AuSbTe (C2/m)

This crystal was modelled from AuAsTe (C2/m) by replacing As by Sb.

Method
The geometry is from PBEsol (GPAW, 550 eV cutoff) under symmetry constraints. Single-point runs followed with the hybrid HSE06 (VASP). Values from the machine-learned potential PET-MAD-S 1.6 and r2SCAN (VASP) follow a separate relaxation.

Computing times, on virtual CPUs of a shared Intel Xeon server
Method | k-points | One run
PBEsol (GPAW) | 11×11×6 | 5 min on 8 CPUs
MGGAC (VASP) | 11×11×6 | not given
r2SCAN (VASP) | 11×11×6 | not given
HSE06 (VASP) | 10×10×6 | not given
PET-MAD-S 1.6 | n/a | under 1 s on 1 CPU
One run is the wall time to compute the 6-atom cell from scratch, at fixed geometry with those k-points, plus any analysis of its bands, orbitals and charges, which differs between methods. HSE06 (VASP) takes its exact exchange from every second k-point along each axis.

HSE06 tends to make a metal's bands too wide and its moments too large, so a GGA is often nearer to measurement. The density of states is a broadened average over interpolated bands, and can be 20% or more from the value at the Fermi level itself.

Structure
{"space_group": "C2/m (No. 12)", "abc_angstrom": [12.167, 4.088, 6.914], "angles": [90, 105.46, 90], "sites": [["Sb", "4i", 0.35, 0, 0.429], ["Te", "4i", 0.1057, 0, 0.8546], ["Au", "4i", 0.1236, 0, 0.2707]]}

Properties
Formation energy (eV/atom): PBEsol gives −0.057, PET-MAD-S 1.6 gives −0.054, r2SCAN gives −0.072
Volume per atom (Å³): PBEsol gives 27.62, PET-MAD-S 1.6 gives 28.94, r2SCAN gives 28.92
Density of states at E_F (states/eV per atom): PBEsol gives 0.30, HSE06 gives 0.22, r2SCAN gives 0.24

It has no band gap in PBEsol. It has none in HSE06 either. Local-orbital LDA in the program SIESTA disagrees on the formation energy, giving 0.078 eV/atom. BEEF-vdW in the program VASP has no result, as it relaxes the parent to another structure.

Experiment
A sample of this composition has been made, with a cell that fits C2/c (Vymazalová et al., 2018).

Stability
At 0 K, PET-MAD-S 1.6 finds it unstable against strain.